Relaxed structures: Fe3InC

In Fe3InC, a fraction x of the In atoms was replaced by Ge. Every composition used one cell of 15 atoms with 3 of these sites, and the atoms and the lattice relaxed.

Fe3GeC (Pm-3m), relaxed in PBEsol (VASP):
{"group": "Pm-3m", "cell": {"a": 3.694}, "sites": [["C", "1b", 0.5, 0.5, 0.5], ["Fe", "3c", 0, 0.5, 0.5], ["Ge", "1a", 0, 0, 0]]}
